Relaxed structures: PdCl2

Sheets with different numbers of (100) layers were taken from layered PdCl2, stacked as in the bulk. Each sheet stands free in vacuum, and its atoms and in-plane lattice relaxed.

PdCl2 (P21/c), relaxed in rVV10:
{"group": "P2_1/c", "cell": {"a": 5.44, "b": 3.973, "c": 6.553, "beta": 107.44}, "sites": [["Cl", "4e", 0.2628, 0.7458, 0.8173], ["Pd", "2a", 0, 0, 0]]}

A sheet of PdCl2 (P21/c), 1 layer, relaxed in rVV10:
6
Lattice="6.5251 0 0 0 3.9055 0 0 0 15.7275" pbc="T T F"
Cl 1.64 2.944 6.478
Cl 4.903 2.914 6.478
Pd 0 0 7.864
Pd 3.263 1.953 7.864
Cl 1.622 0.992 9.249
Cl 4.885 0.961 9.249

A sheet of PdCl2 (P21/c), 1 layer, relaxed in r2SCAN+rVV10:
6
Lattice="6.4344 0 0 0 3.788 0 0 0 15.7275" pbc="T T F"
Cl 1.613 2.848 6.494
Cl 4.83 2.833 6.494
Pd 0 0 7.864
Pd 3.217 1.894 7.864
Cl 4.822 0.94 9.233
Cl 1.604 0.954 9.233

A sheet of PdCl2 (P21/c), 2 layers, relaxed in rVV10:
12
Lattice="6.5375 0 0 0 3.9289 0 0 0 20.9157" pbc="T T F"
Cl 4.924 2.925 6.448
Cl 1.655 2.968 6.448
Pd 3.278 1.966 7.829
Pd 0.009 3.927 7.829
Cl 1.626 1.006 9.203
Cl 4.895 0.958 9.203
Cl 0.006 2.923 11.712
Cl 3.275 2.97 11.712
Pd 1.623 0.002 13.087
Pd 4.892 1.963 13.087
Cl 3.245 1.004 14.468
Cl 6.514 0.961 14.468

A sheet of PdCl2 (P21/c), 2 layers, relaxed in r2SCAN+rVV10:
12
Lattice="6.4451 0 0 0 3.8012 0 0 0 20.9157" pbc="T T F"
Cl 1.593 2.843 6.437
Cl 4.815 2.859 6.437
Pd 3.209 1.903 7.804
Pd 6.432 3.799 7.804
Cl 1.601 0.94 9.164
Cl 4.824 0.961 9.164
Cl 3.23 2.84 11.752
Cl 0.008 2.861 11.752
Pd 1.622 0.002 13.112
Pd 4.845 1.898 13.112
Cl 3.239 0.942 14.479
Cl 0.017 0.959 14.479

A sheet of PdCl2 (P21/c), 4 layers, relaxed in rVV10:
24
Lattice="6.5367 0 0 0 3.9647 0 0 0 31.2921" pbc="T T F"
Cl 5.156 2.896 6.444
Cl 1.888 3.051 6.444
Pd 3.477 1.984 7.817
Pd 0.209 3.963 7.817
Cl 5.061 0.914 9.184
Cl 1.793 1.069 9.184
Cl 0.118 2.902 11.672
Cl 3.387 3.045 11.672
Pd 1.706 0 13.039
Pd 4.974 1.982 13.039
Cl 0.025 0.919 14.406
Cl 3.294 1.063 14.406
Cl 1.602 2.902 16.886
Cl 4.871 3.045 16.886
Pd 3.19 0 18.253
Pd 6.458 1.982 18.253
Cl 1.509 0.919 19.62
Cl 4.778 1.063 19.62
Cl 3.103 2.896 22.108
Cl 6.371 3.051 22.108
Pd 4.687 0.002 23.475
Pd 1.418 1.98 23.475
Cl 3.008 0.914 24.848
Cl 6.277 1.068 24.848

A sheet of PdCl2 (P21/c), 4 layers, relaxed in r2SCAN+rVV10:
24
Lattice="6.4478 0 0 0 3.8112 0 0 0 31.2921" pbc="T T F"
Cl 1.609 2.841 6.333
Cl 4.833 2.876 6.333
Pd 3.232 1.908 7.698
Pd 0.008 3.809 7.698
Cl 1.626 0.937 9.056
Cl 4.85 0.969 9.056
Cl 0.006 2.863 11.639
Cl 3.23 2.853 11.639
Pd 1.618 0 12.999
Pd 4.842 1.906 12.999
Cl 3.231 0.948 14.359
Cl 0.007 0.958 14.359
Cl 1.598 2.863 16.933
Cl 4.822 2.854 16.933
Pd 3.211 0 18.293
Pd 6.435 1.906 18.293
Cl 4.823 0.948 19.653
Cl 1.599 0.958 19.653
Cl 6.427 2.842 22.236
Cl 3.203 2.875 22.236
Pd 4.821 0.002 23.594
Pd 1.598 1.903 23.594
Cl 6.444 0.935 24.959
Cl 3.221 0.97 24.959
